Relaxed structures: Pd2Pt2GeSi3

One point defect at a time was put into Pd2Pt2GeSi3: Pt vacancy (next to 2 Ge, 4 Pd and 4 Si); Pd vacancy (next to 2 Ge, 4 Pt and 4 Si); Si interstitial. The perfect cell has 32 atoms. Its lattice was held, and the atoms relaxed.

A neutral Pt vacancy (next to 2 Ge, 4 Pd and 4 Si) in Pd2Pt2GeSi3 (Pm), 32-atom cell, relaxed in PBE:
31
Lattice="0 -6.1012 -5.6927 0 -6.1357 5.6852 -7.178 0.0173 -5.689" pbc="T T T"
Ge -3.605 -6.603 -7.488
Si -5.405 -3.539 -6.753
Pd -7.136 -11.066 -5.665
Pd -3.631 -4.947 -5.661
Pt -1.794 -7.355 -5.649
Pt -5.542 -7.331 -5.615
Si -3.65 -8.657 -4.677
Si -3.396 -2.567 -4.748
Si -7.117 -2.539 -4.673
Si -5.372 -11.719 -3.868
Si -5.395 -5.601 -3.864
Si -1.794 -5.627 -3.898
Pd -1.794 -1.86 -2.992
Pt -3.594 -10.32 -2.862
Pd -5.368 -8.021 -2.86
Pd -1.794 -8.022 -2.851
Pt -7.173 -4.202 -2.859
Pt -3.571 -4.201 -2.894
Pt -0.018 -4.201 -2.894
Pd -5.399 -1.903 -2.856
Ge -7.162 -6.62 -1.8
Ge -3.534 -6.64 -1.751
Ge -0.055 -6.64 -1.751
Si -5.362 -3.556 -1.064
Si -1.794 -3.508 -1.109
Si -1.794 -9.513 -0.95
Pd -3.487 -4.875 0.024
Pd -0.102 -4.875 0.024
Pt -5.225 -7.348 0.074
Si -0.193 -8.703 0.937
Si -1.794 -5.63 1.793

A neutral Pd vacancy (next to 2 Ge, 4 Pt and 4 Si) in Pd2Pt2GeSi3 (Pm), 32-atom cell, relaxed in PBE:
31
Lattice="0 -6.1012 -5.6927 0 -6.1357 5.6852 -7.178 0.0173 -5.689" pbc="T T T"
Pt -7.134 -4.138 -8.55
Ge -3.641 -6.6 -7.494
Si -5.37 -3.529 -6.759
Pd -7.175 -4.903 -5.699
Pd -3.565 -4.873 -5.664
Pt -5.361 -7.327 -5.622
Pt -1.794 -7.333 -5.575
Si -7.143 -8.677 -4.66
Si -3.624 -2.558 -4.656
Si -3.554 -8.656 -4.649
Si -5.362 -11.7 -3.872
Si -5.405 -5.582 -3.869
Si -1.794 -5.666 -3.797
Pt -3.486 -10.301 -2.879
Pd -5.253 -8.012 -2.855
Pt -3.633 -4.155 -2.861
Pd -5.513 -1.893 -2.852
Pd -1.794 -1.882 -2.851
Ge -3.348 -6.681 -1.898
Ge -0.241 -6.681 -1.898
Ge -7.126 -6.617 -1.805
Si -1.794 -9.578 -1.151
Si -5.396 -3.546 -1.07
Si -1.794 -3.534 -1.08
Pd -0.024 -11.009 0.021
Pd -3.591 -4.92 -0.01
Pt -1.794 -7.386 0.066
Pt -5.406 -7.344 0.067
Si -0.035 -2.555 1.044
Si -1.794 -5.639 1.798
Pt -0.103 -4.2 2.814

A neutral Si interstitial in Pd2Pt2GeSi3 (Pm), 32-atom cell, relaxed in PBE:
33
Lattice="0 -6.1012 -5.6927 0 -6.1357 5.6852 -7.178 0.0173 -5.689" pbc="T T T"
Ge -3.636 -6.579 -7.558
Si -5.375 -3.541 -6.849
Pt -1.998 -7.471 -5.79
Pd -3.639 -4.907 -5.671
Pt -5.386 -7.217 -5.639
Si -3.677 -8.705 -4.702
Si -3.501 -2.586 -4.698
Pd 0 -6.154 -4.553
Si -5.047 -11.758 -3.873
Si -5.418 -5.559 -3.858
Si -2.131 -5.64 -3.869
Pt -3.506 -10.215 -2.868
Pd -5.387 -7.973 -2.947
Pd -1.687 -8.002 -2.934
Pt -3.672 -4.097 -2.864
Pd -5.491 -1.883 -2.931
Pd -1.791 -1.855 -2.944
Pt 0 -4.113 -2.768
Ge -3.542 -6.596 -1.869
Ge 0 -6.564 -1.759
Si -1.803 -3.558 -1.16
Si -1.987 -9.504 -1.033
Si -5.191 -3.386 -1.03
Si 0 -10.503 -0.394
Pt -5.18 -7.488 -0.101
Pt -1.792 -7.234 0.05
Pd -3.539 -4.924 0.018
Pd 0 -4.87 0.008
Si 0 -2.593 0.878
Si 0 -8.56 1.072
Si -1.76 -5.576 1.831
Pt 0 -4.231 2.755
Ge 0 -6.615 3.991
